Crystal record: Y3Cu2Zn4 (C2/m)

The starting structure is a calculated one from the Alexandria database (agm005601407).

How was it computed?
The geometry is from r2SCAN (our DFT code, 500 eV cutoff) under symmetry constraints. Single-point runs followed with the hybrid HSE06 (our DFT code). Values from PBEsol (our DFT code) and the machine-learned potential MACE-MPA-0 follow a separate relaxation.

Computing times, on virtual CPUs of a shared AMD EPYC server
Method | k-points | One run
r2SCAN (our DFT code) | 8×8×4 | 95 s on 1 CPU
r2SCAN (VASP) | 8×8×4 | not given
PBEsol (our DFT code) | 8×8×4 | 47 s on 1 CPU
r2SCAN+SOC (our DFT code) | 8×8×4 | 83 s on 4 CPUs
HSE06 (our DFT code) | 8×8×4 | 40 s on 16 CPUs
HSE03 (our DFT code) | 8×8×4 | 38 s on 16 CPUs
MACE-MPA-0 | n/a | under 1 s on 1 CPU
One run is the wall time to compute the 9-atom cell from scratch, at fixed geometry with those k-points, plus any analysis of its bands, orbitals and charges, which differs between methods.

HSE06 tends to make a metal's bands too wide and its moments too large, so a GGA is often nearer to measurement. The density of states is a broadened average over interpolated bands, and can be 20% or more from the value at the Fermi level itself.

Where are the atoms?
Monoclinic, C2/m (No. 12), with a = 10.430 Å, b = 4.317 Å, c = 8.324 Å, β = 111.1°
Cu 4i (0.6025, 0, 0.271)
Zn 4i (0.0437, 0, 0.377), 4i (0.7236, 0, 0.060)
Y 2a (0, 0, 0), 4i (0.3260, 0, 0.343)

What does the calculation predict?
Formation energy (eV/atom): r2SCAN gives −0.371, PBEsol gives −0.337, MACE-MPA-0 gives −0.342
Volume per atom (Å³): r2SCAN gives 19.42, PBEsol gives 18.68, MACE-MPA-0 gives 19.88
Bulk modulus (GPa): PBEsol gives 73, MACE-MPA-0 gives 61
Density of states at E_F (states/eV per atom): r2SCAN gives 0.75, HSE06 gives 0.65, PBEsol gives 0.80
Highest phonon at Γ (cm⁻¹): PBEsol gives 211, MACE-MPA-0 gives 172

It has no band gap in r2SCAN, and the states at the Fermi level are mainly Y d and Zn p. It has none in HSE06 or HSE03 either.

What is known of its stability?
At 0 K, PBEsol finds no imaginary vibration at the zone centre, though MACE-MPA-0 finds it unstable, with imaginary vibration in a supercell of 72 atoms (down to 45i cm⁻¹).